Magnetic moments of LiCrAs2O7 (C2)

The starting structure is that of LiAlAs2O7 (C2), with Al replaced by Cr.

Method
VASP relaxed the atoms and the lattice in PBE+U, with PBE PAW potentials (Li_sv, O, Cr_pv, As), a 520 eV cutoff, Gaussian smearing of 0.05 eV, U = 3.7 eV on Cr d and 5×5×5 k-points along the computed cell's own vectors. r2SCAN was run once at that geometry, with no U, from the same starting spins. Its potential for Cr has the 3p shell in the core. The spins are collinear and spin–orbit coupling is left out, so no moment has an orbital part. An atom's moment is the part within a sphere round it, so the atoms' moments needn't add up to the cell's. In a test, such moments on V to Ni lay typically 0.2 to 0.4 μB from measured ordered moments. In a test, a search of spin orders like the one below ended with antiparallel spins for three in four known antiferromagnets, and with parallel ones for seven in eight ferromagnets.

Computing times, on virtual CPUs of a shared server
Method | k-points | Work | Runs | Total CPU time
PBE+U (VASP) | 5×5×5 | 1 cell of 11 atoms, relaxed | 6 | 96 min
r2SCAN (VASP) | 5×5×5 | 1 cell of 11 atoms, fixed geometry | 1 | 11 min
A total includes any relaxation, mostly from another method's geometry, and further runs for band edges, spin states, other properties or references, whose cells and meshes can differ.

The PBE+U formation energy is against the pure elements, each relaxed by the same method but with no U on Cr. It includes the fitted corrections of Wang et al. (2021) that the Materials Project uses: −0.687 eV for each O and −1.999 eV for each Cr. In a test on known compounds, such values lay typically 0.05 eV per atom from measured enthalpies, and over 0.18 in one case of ten. It doesn't show whether the crystal is stable against other compounds.

Structure
The crystal is monoclinic (C2). Its 11-atom cell in fractional coordinates:
a, b, c = 5.388, 5.388, 4.794 Å; α, β, γ = 98.68°, 98.68°, 102.4°
Li 0.7522 0.2478 0
O 0.6413 0.8583 0.8289
O 0.4518 0.336 0.7287
O 0.3911 0.9508 0.2619
O 0.9513 0.0487 0.5
O 0.664 0.5482 0.2713
O 0.0492 0.6089 0.7381
O 0.1417 0.3587 0.1711
Cr 0.378 0.622 0
As 0.8206 0.7464 0.5931
As 0.2536 0.1794 0.4069

Spin moments in μB, in the same order of atoms:
PBE+U: 0.00 −0.01 −0.01 0.00 0.01 −0.01 0.00 −0.01 2.91 0.01 0.01
r2SCAN: 0.00 0.00 −0.01 0.01 0.01 −0.01 0.01 0.00 2.85 0.01 0.01

Results
Property | Method and value
Net spin moment of the 11-atom cell | PBE+U gives 3.00 μB, r2SCAN gives 3.00 μB
Formation energy | PBE+U gives −1.974 eV/atom
Volume | PBE+U gives 11.99 Å³ per atom

In PBE+U the state given has parallel spins, and a gap at the computed k-points. Its spins started with sizes of 4 μB on Cr. The crystal was first relaxed from a start with parallel spins, and two other patterns of signs were then tried at that geometry. The first state is the one given. The nearest other had antiparallel spins that cancel, and lay within 1 meV per atom of Cr of it, above or below. So small a difference leaves the true order open. The relaxation kept the symmetry of the atoms and their starting spins. Any distortions of under 0.02 Å were then averaged out.